Relaxed structures: ScP

In ScP, a fraction x of the Sc atoms was replaced by Y. Every composition used one cell of 8 atoms with 4 of these sites, and the atoms and the lattice relaxed.

ScP (Fm-3m), relaxed in vdW-DF3-opt1 (Quantum ESPRESSO):
{"group": "Fm-3m", "cell": {"a": 5.265}, "sites": [["P", "4b", 0, 0, 0.5], ["Sc", "4a", 0, 0, 0]]}

ScP (Fm-3m), relaxed in r2SCAN+rVV10 (VASP):
{"group": "Fm-3m", "cell": {"a": 5.311}, "sites": [["P", "4b", 0, 0, 0.5], ["Sc", "4a", 0, 0, 0]]}

YSc3P4 (Pm-3m), relaxed in PBEsol (Quantum ESPRESSO):
{"group": "Pm-3m", "cell": {"a": 5.348}, "sites": [["P", "1b", 0.5, 0.5, 0.5], ["P", "3d", 0, 0, 0.5], ["Sc", "3c", 0, 0.5, 0.5], ["Y", "1a", 0, 0, 0]]}

YSc3P4 (Pm-3m), relaxed in vdW-DF3-opt1 (Quantum ESPRESSO):
{"group": "Pm-3m", "cell": {"a": 5.367}, "sites": [["P", "1b", 0.5, 0.5, 0.5], ["P", "3d", 0, 0, 0.5], ["Sc", "3c", 0, 0.5, 0.5], ["Y", "1a", 0, 0, 0]]}

YScP2 (P4/mmm), relaxed in r2SCAN (VASP):
{"group": "P4/mmm", "cell": {"a": 3.904, "c": 5.514}, "sites": [["P", "1b", 0, 0, 0.5], ["P", "1c", 0.5, 0.5, 0], ["Sc", "1d", 0.5, 0.5, 0.5], ["Y", "1a", 0, 0, 0]]}

YScP2 (P4/mmm), relaxed in vdW-DF3-opt1 (Quantum ESPRESSO):
{"group": "P4/mmm", "cell": {"a": 3.863, "c": 5.455}, "sites": [["P", "1b", 0, 0, 0.5], ["P", "1c", 0.5, 0.5, 0], ["Sc", "1d", 0.5, 0.5, 0.5], ["Y", "1a", 0, 0, 0]]}

YScP2 (P4/mmm), relaxed in LDA (VASP):
{"group": "P4/mmm", "cell": {"a": 3.821, "c": 5.396}, "sites": [["P", "1b", 0, 0, 0.5], ["P", "1c", 0.5, 0.5, 0], ["Sc", "1d", 0.5, 0.5, 0.5], ["Y", "1a", 0, 0, 0]]}

YScP2 (P4/mmm), relaxed in r2SCAN+rVV10 (VASP):
{"group": "P4/mmm", "cell": {"a": 3.894, "c": 5.5}, "sites": [["P", "1b", 0, 0, 0.5], ["P", "1c", 0.5, 0.5, 0], ["Sc", "1d", 0.5, 0.5, 0.5], ["Y", "1a", 0, 0, 0]]}

YScP2 (P4/mmm), relaxed in BLYP (SIESTA):
{"group": "P4/mmm", "cell": {"a": 3.959, "c": 5.591}, "sites": [["P", "1b", 0, 0, 0.5], ["P", "1c", 0.5, 0.5, 0], ["Sc", "1d", 0.5, 0.5, 0.5], ["Y", "1a", 0, 0, 0]]}

Y3ScP4 (Pm-3m), relaxed in PBEsol (Quantum ESPRESSO):
{"group": "Pm-3m", "cell": {"a": 5.525}, "sites": [["P", "1a", 0, 0, 0], ["P", "3c", 0, 0.5, 0.5], ["Sc", "1b", 0.5, 0.5, 0.5], ["Y", "3d", 0, 0, 0.5]]}

Y3ScP4 (Pm-3m), relaxed in vdW-DF3-opt1 (Quantum ESPRESSO):
{"group": "Pm-3m", "cell": {"a": 5.544}, "sites": [["P", "1a", 0, 0, 0], ["P", "3c", 0, 0.5, 0.5], ["Sc", "1b", 0.5, 0.5, 0.5], ["Y", "3d", 0, 0, 0.5]]}

YP (Fm-3m), relaxed in r2SCAN (VASP):
{"group": "Fm-3m", "cell": {"a": 5.681}, "sites": [["P", "4b", 0, 0, 0.5], ["Y", "4a", 0, 0, 0]]}

YP (Fm-3m), relaxed in vdW-DF3-opt1 (Quantum ESPRESSO):
{"group": "Fm-3m", "cell": {"a": 5.62}, "sites": [["P", "4b", 0, 0, 0.5], ["Y", "4a", 0, 0, 0]]}

YP (Fm-3m), relaxed in r2SCAN+rVV10 (VASP):
{"group": "Fm-3m", "cell": {"a": 5.665}, "sites": [["P", "4b", 0, 0, 0.5], ["Y", "4a", 0, 0, 0]]}
